TiNbCoCu (P4mm)

TiNbCoCu was modelled from TiNbRuCu (P4mm; itself made from TiRu by substitution) by replacing Ru by Co.

PBEsol: plane-wave DFT (VASP), gave the structure
PET-OMat-S: machine-learned potential, relaxed for itself

Computing times, on virtual CPUs of a shared server
Method | k-points | One run
PBEsol (VASP) | 12×12×6 | 67 s on 1 CPU
PET-OMat-S | n/a | 1 s on 1 CPU
One run is the wall time to compute the 4-atom cell from scratch, at fixed geometry with those k-points, plus any analysis of its bands, orbitals and charges, which differs between methods.

The properties listed below are for a state with no moment on Co. The plasma energy is the unscreened one, from the bands' slopes on the Fermi surface, which was sampled on a fine grid of its own, and not on the k-mesh. It is not the plasmon's energy, which is shifted by transitions between bands. Among metals that have been measured, Drude fits to optical data mostly come within 10% of such values for simple and noble metals. They are up to about 40% lower for transition metals and their compounds, and lower still for strongly correlated ones. The mean over directions is a root mean square, and can be far from the value in any one direction: here the values in the basal plane and along c differ by a factor of up to 1.6. The product ρλ of resistivity and mean free path follows from the Fermi surface alone, which was sampled on a fine grid of its own, and not on the k-mesh. It assumes one mean free path λ for all electrons, and gives neither ρ nor λ by itself. The smaller it is, the less resistivity a thin film's or wire's surfaces add. As a guide to real films it is rough: among metals that have been measured, fits to resistivity against thickness match it for some, and are larger for most, at times tenfold. The mean over directions is a harmonic one, and can be far from the value in any one direction: here the values in the basal plane and along c differ by a factor of up to 3.1.

The crystal is tetragonal (P4mm). Its primitive cell in fractional coordinates:
a, b, c = 2.914, 2.914, 6.44 Å; α, β, γ = 90°, 90°, 90°
Ti 0 0 0.4835
Cu 0.5 0.5 0.7252
Nb 0 0 0.0085
Co 0.5 0.5 0.2829

At 0 K, PBEsol finds no imaginary vibration at the zone centre.

Method | Formation energy (eV/atom) | Volume per atom (Å³) | Drude plasma energy (mean over directions), in eV | Resistivity times mean free path, ρλ (mean over directions), in 10⁻¹⁶ Ω m²
PBEsol | −0.119 | 13.67 | 4.07 | 10.6
PET-OMat-S | −0.107 | 14.27 | n/a | n/a

It has no band gap in PBEsol.